Relaxed structures: Hg4ZnSe2Te3

Films of Hg4ZnSe2Te3 with (100) faces were cut to different thicknesses. Each has the bulk's composition, and bare surfaces. Indices refer to the conventional cell of the ordered crystal (Imm2). The in-plane lattice was held at the bulk's, and all atoms relaxed.

The (100) surface of Hg4ZnSe2Te3 (Imm2), 4.4 Å film, relaxed in r2SCAN:
20
Lattice="4.4885 0 0 0 31.5005 0 0 0 15.216" pbc="T T F"
Te 0 10.631 6.145
Te 0 17.108 6.119
Te 0 29.629 6.101
Se 0 4.548 6.407
Se 0 23.59 6.561
Zn 2.244 9.611 7.082
Hg 2.244 28.416 7.224
Hg 2.244 15.911 7.267
Hg 2.244 3.488 7.355
Hg 2.244 22.446 7.368
Hg 0 6.695 7.849
Hg 0 0.161 7.949
Hg 0 19.239 7.861
Hg 0 12.666 7.992
Zn 0 25.361 8.135
Se 2.244 7.84 8.655
Se 2.244 20.298 8.809
Te 2.244 1.358 9.097
Te 2.244 13.879 9.115
Te 2.244 26.381 9.072

The (100) surface of Hg4ZnSe2Te3 (Imm2), 4.4 Å film, relaxed in PBEsol:
20
Lattice="4.4545 0 0 0 31.1551 0 0 0 15.216" pbc="T T F"
Te 0 10.515 6.117
Te 0 29.266 6.101
Te 0 16.903 6.157
Se 0 4.525 6.432
Se 0 23.36 6.533
Zn 2.227 9.51 7.069
Hg 2.227 28.078 7.226
Hg 2.227 15.714 7.287
Hg 2.227 22.229 7.338
Hg 2.227 3.463 7.353
Hg 0 0.137 7.929
Hg 0 6.652 7.878
Hg 0 19.041 7.863
Hg 0 12.5 7.99
Zn 0 25.088 8.147
Se 2.227 7.783 8.683
Se 2.227 20.103 8.785
Te 2.227 1.325 9.059
Te 2.227 13.689 9.115
Te 2.227 26.093 9.099

The (100) surface of Hg4ZnSe2Te3 (Imm2), 6.6 Å film, relaxed in r2SCAN:
30
Lattice="4.4885 0 0 0 31.5005 0 0 0 17.4321" pbc="T T F"
Te 0 17.437 6.185
Te 0 29.927 6.208
Se 0 4.992 6.341
Te 0 10.612 6.255
Se 0 23.649 6.555
Hg 2.244 3.742 6.942
Hg 2.244 15.993 6.934
Hg 2.244 28.483 6.946
Zn 2.244 9.49 7.019
Hg 2.244 22.383 7.07
Te 2.244 1.576 8.716
Hg 0 6.166 8.716
Se 2.244 7.783 8.716
Hg 0 12.016 8.716
Te 2.244 13.853 8.716
Hg 0 18.664 8.716
Se 2.244 20.309 8.716
Zn 0 24.797 8.716
Te 2.244 26.329 8.716
Hg 0 31.224 8.716
Zn 2.244 9.49 10.413
Hg 2.244 22.383 10.362
Hg 2.244 3.742 10.491
Hg 2.244 15.993 10.498
Hg 2.244 28.483 10.486
Se 0 23.649 10.878
Se 0 4.992 11.092
Te 0 10.612 11.177
Te 0 17.437 11.248
Te 0 29.927 11.225

The (100) surface of Hg4ZnSe2Te3 (Imm2), 6.6 Å film, relaxed in PBEsol:
30
Lattice="4.4545 0 0 0 31.1551 0 0 0 17.4321" pbc="T T F"
Te 0 17.243 6.206
Te 0 29.6 6.229
Te 0 10.511 6.272
Se 0 4.929 6.354
Se 0 23.395 6.555
Hg 2.227 3.694 6.957
Zn 2.227 9.394 7.04
Hg 2.227 15.814 6.952
Hg 2.227 28.171 6.966
Hg 2.227 22.145 7.086
Te 2.227 1.543 8.716
Hg 0 6.098 8.716
Se 2.227 7.676 8.716
Hg 0 11.896 8.716
Te 2.227 13.689 8.716
Hg 0 18.476 8.716
Se 2.227 20.079 8.716
Zn 0 24.52 8.716
Te 2.227 26.029 8.716
Hg 0 30.894 8.716
Hg 2.227 22.145 10.346
Zn 2.227 9.394 10.392
Hg 2.227 3.694 10.475
Hg 2.227 15.814 10.48
Hg 2.227 28.171 10.466
Se 0 23.395 10.877
Se 0 4.929 11.078
Te 0 10.511 11.16
Te 0 17.243 11.226
Te 0 29.6 11.203

The (100) surface of Hg4ZnSe2Te3 (Imm2), 8.9 Å film, relaxed in r2SCAN:
40
Lattice="4.4885 0 0 0 31.5005 0 0 0 19.6481" pbc="T T F"
Te 0 29.798 5.943
Te 0 17.292 6.058
Se 0 4.979 6.428
Te 0 10.429 6.358
Se 0 23.633 6.435
Hg 2.244 28.474 6.943
Hg 2.244 15.99 7.106
Hg 2.244 22.476 7.13
Hg 2.244 3.771 7.17
Zn 2.244 9.47 7.34
Hg 0 0.049 8.062
Hg 0 19 8.217
Hg 0 12.371 8.352
Zn 0 24.982 8.447
Hg 0 6.354 8.649
Te 2.244 26.409 8.745
Te 2.244 1.573 8.846
Se 2.244 20.411 8.761
Te 2.244 13.974 8.968
Se 2.244 7.819 9.09
Se 0 23.57 10.559
Te 0 29.724 10.681
Te 0 17.323 10.802
Se 0 4.661 10.887
Te 0 10.659 10.903
Hg 2.244 22.104 10.999
Zn 2.244 9.232 11.201
Hg 2.244 28.121 11.297
Hg 2.244 3.25 11.431
Hg 2.244 15.799 11.586
Zn 0 25.22 12.308
Hg 0 0.24 12.543
Hg 0 6.726 12.518
Hg 0 19.522 12.478
Hg 0 12.723 12.705
Se 2.244 7.883 13.213
Se 2.244 20.729 13.22
Te 2.244 26.179 13.29
Te 2.244 1.542 13.59
Te 2.244 14.048 13.705

The (100) surface of Hg4ZnSe2Te3 (Imm2), 8.9 Å film, relaxed in PBEsol:
40
Lattice="4.4545 0 0 0 31.1551 0 0 0 19.6481" pbc="T T F"
Te 0 29.507 6.034
Te 0 17.176 6.078
Se 0 4.94 6.431
Te 0 10.362 6.367
Se 0 23.401 6.472
Hg 2.227 28.172 6.968
Hg 2.227 3.743 7.137
Hg 2.227 15.863 7.056
Hg 2.227 22.239 7.157
Zn 2.227 9.383 7.329
Hg 0 31.089 8.287
Hg 0 12.189 8.45
Hg 0 18.715 8.363
Zn 0 24.682 8.515
Hg 0 6.235 8.697
Te 2.227 1.568 8.825
Se 2.227 20.184 8.761
Te 2.227 26.116 8.763
Te 2.227 13.846 8.904
Se 2.227 7.718 9.054
Se 0 23.296 10.594
Te 0 29.424 10.744
Te 0 17.146 10.823
Se 0 4.606 10.887
Te 0 10.539 10.885
Hg 2.227 21.812 10.951
Zn 2.227 9.104 11.133
Hg 2.227 27.766 11.198
Hg 2.227 3.137 11.285
Hg 2.227 15.512 11.362
Zn 0 24.96 12.32
Hg 0 6.661 12.491
Hg 0 19.32 12.511
Hg 0 0.285 12.592
Hg 0 12.594 12.681
Se 2.227 7.823 13.176
Se 2.227 20.518 13.217
Te 2.227 25.94 13.281
Te 2.227 1.598 13.57
Te 2.227 13.93 13.614
